Relaxed structures: Zr3CoPtNiAl3

One point defect at a time was put into Zr3CoPtNiAl3: Al vacancy; Zr vacancy; Co interstitial. The perfect cell has 27 atoms. Its lattice was held, and the atoms relaxed.

A neutral Al vacancy in Zr3CoPtNiAl3 (P3), 27-atom cell, relaxed in r2SCAN:
26
Lattice="-3.529 -6.1124 3.4112 7.058 0 3.4112 -3.529 6.1124 3.4112" pbc="T T T"
Co 0.001 -0.059 1.705
Al -0.876 2.482 1.681
Zr -2.862 4.222 3.339
Zr -2.123 -4.681 3.403
Zr 0.691 -1.952 3.433
Zr 5.052 0.322 3.422
Zr -2.026 0.376 3.446
Zr 1.341 1.47 3.385
Ni -3.561 -1.924 3.615
Al -0.834 2.617 5.019
Al 1.676 4.044 5.008
Al -1.703 -2.087 5.147
Co 0.02 -0.001 5.126
Pt 3.517 2.031 5.09
Pt -3.504 2.154 5.075
Al -0.832 5.537 5.086
Pt 0.04 -4.089 5.186
Al 2.685 -3.495 5.235
Al 5.196 -2.067 5.206
Al 2.696 -0.55 5.155
Ni -3.602 -1.928 6.618
Zr -2.029 0.431 6.782
Zr 1.333 1.535 6.825
Ni -0.001 4.04 6.822
Zr 0.718 -1.85 6.886
Co -0.149 0.034 8.52

A neutral Al vacancy in Zr3CoPtNiAl3 (P3), 27-atom cell, relaxed in PBEsol:
26
Lattice="-3.51 -6.0795 3.389 7.02 0 3.389 -3.51 6.0795 3.389" pbc="T T T"
Co 0.001 -0.062 1.697
Al -0.882 2.458 1.666
Al -1.836 -2.058 1.785
Zr -2.841 4.208 3.316
Zr -2.104 -4.654 3.377
Zr 0.689 -1.952 3.408
Zr 5.032 0.306 3.402
Zr -2.017 0.366 3.424
Zr 1.318 1.47 3.361
Ni -3.546 -1.902 3.601
Pt 3.498 2.021 5.048
Pt -3.488 2.129 5.025
Al -0.84 2.593 4.984
Al 1.68 4.021 4.972
Al -1.678 -2.071 5.117
Al 2.675 -0.531 5.11
Co 0.02 -0.001 5.091
Al -0.834 5.522 5.065
Pt 0.043 -4.067 5.175
Al 2.665 -3.488 5.208
Ni -3.59 -1.905 6.565
Zr -2.03 0.432 6.736
Zr 0.726 -1.825 6.846
Zr 1.322 1.525 6.781
Ni 0.001 4.012 6.779
Co -0.145 0.033 8.461

A neutral Zr vacancy in Zr3CoPtNiAl3 (P3), 27-atom cell, relaxed in r2SCAN:
26
Lattice="-3.529 -6.1124 3.4112 7.058 0 3.4112 -3.529 6.1124 3.4112" pbc="T T T"
Co 0.004 -0.075 1.647
Zr -2.938 4.199 3.295
Zr -2.132 -4.596 3.427
Zr 0.674 -1.965 3.422
Zr -1.936 0.341 3.443
Zr 5.006 0.287 3.425
Zr 1.323 1.43 3.383
Ni 3.448 -2.054 3.459
Ni -3.216 -2.07 3.698
Al -4.55 -0.49 4.926
Al 1.733 4.075 4.917
Al -4.516 -3.607 5.018
Pt -3.526 2.072 5.007
Al -0.869 2.667 4.973
Al -0.841 5.494 5.027
Co -0.007 0.113 5.146
Pt 3.469 1.997 5.103
Pt 0.025 -4.124 5.224
Al 5.244 -2.07 5.153
Al 2.628 -3.469 5.359
Al -1.425 -2.008 5.415
Al 2.607 -0.619 5.353
Ni -3.554 -1.998 6.54
Zr -2.005 0.541 6.798
Zr 1.239 1.637 6.809
Co -0.082 0.097 8.544

A neutral Zr vacancy in Zr3CoPtNiAl3 (P3), 27-atom cell, relaxed in PBEsol:
26
Lattice="-3.51 -6.0795 3.389 7.02 0 3.389 -3.51 6.0795 3.389" pbc="T T T"
Co 0.007 -0.074 1.639
Al -1.779 -2.065 1.718
Zr -2.91 4.189 3.264
Zr -2.106 -4.564 3.405
Zr 0.669 -1.969 3.401
Ni 3.428 -2.047 3.438
Zr -1.92 0.322 3.416
Zr 4.988 0.277 3.407
Zr 1.299 1.431 3.363
Ni -3.182 -2.062 3.67
Al -4.529 -0.479 4.879
Pt -3.508 2.056 4.941
Al -0.882 2.643 4.937
Al 1.742 4.054 4.887
Al -4.496 -3.593 4.983
Al -0.847 5.482 5.009
Co -0.01 0.112 5.118
Pt 3.451 1.981 5.072
Pt 0.03 -4.1 5.223
Al 2.606 -3.457 5.332
Al 2.578 -0.605 5.315
Al -1.403 -1.993 5.397
Ni -3.539 -1.978 6.505
Zr -2.015 0.541 6.755
Zr 1.215 1.633 6.761
Co -0.08 0.095 8.474

A neutral Co interstitial in Zr3CoPtNiAl3 (P3), 27-atom cell, relaxed in r2SCAN:
28
Lattice="-3.529 -6.1124 3.4112 7.058 0 3.4112 -3.529 6.1124 3.4112" pbc="T T T"
Al -1.549 -1.941 1.635
Co 0.078 0.088 1.596
Al 2.848 -0.707 2.07
Zr -2.373 -4.174 3.28
Zr 5.137 0.447 3.45
Zr -1.914 0.475 3.382
Zr 1.327 1.637 3.367
Ni 0.084 3.996 3.447
Zr -2.695 4.15 3.436
Zr 0.624 -1.876 3.451
Ni 3.62 -2.136 3.716
Al -4.269 -0.652 4.861
Pt -0.078 -4.083 5.006
Al 2.465 -3.658 5.014
Al -1.81 -1.992 5.04
Al 2.605 -0.37 5.021
Al -4.417 -3.452 5.064
Co -0.009 0.004 5.13
Pt 3.554 2.067 5.12
Pt -3.507 1.992 5.203
Al -0.848 2.562 5.275
Al 1.781 4.047 5.278
Ni 3.504 -1.959 6.499
Zr 0.611 -1.934 6.78
Zr -1.994 0.252 6.84
Co -4.714 0.097 6.91
Zr 1.372 1.513 6.857
Co 0.092 -0.006 8.604

A neutral Co interstitial in Zr3CoPtNiAl3 (P3), 27-atom cell, relaxed in PBEsol:
28
Lattice="-3.51 -6.0795 3.389 7.02 0 3.389 -3.51 6.0795 3.389" pbc="T T T"
Al -1.528 -1.933 1.628
Co 0.091 0.093 1.591
Al 2.823 -0.678 2.072
Zr -2.364 -4.149 3.261
Zr 0.628 -1.868 3.431
Zr 5.113 0.437 3.431
Zr -1.898 0.462 3.358
Zr 1.315 1.636 3.353
Ni 0.081 3.981 3.425
Zr -2.678 4.129 3.414
Ni 3.6 -2.13 3.69
Al -4.252 -0.634 4.802
Pt -0.086 -4.068 4.971
Al 2.443 -3.649 4.988
Al -4.4 -3.444 5.035
Al -1.787 -1.983 5.01
Al 2.586 -0.361 4.995
Co -0.008 0.007 5.095
Pt 3.534 2.056 5.092
Pt -3.488 1.98 5.167
Al -0.856 2.541 5.233
Al 1.784 4.031 5.24
Ni 3.489 -1.959 6.45
Zr 0.61 -1.929 6.736
Zr -1.982 0.249 6.796
Zr 1.352 1.514 6.813
Co -4.685 0.09 6.852
Co 0.088 -0.005 8.545
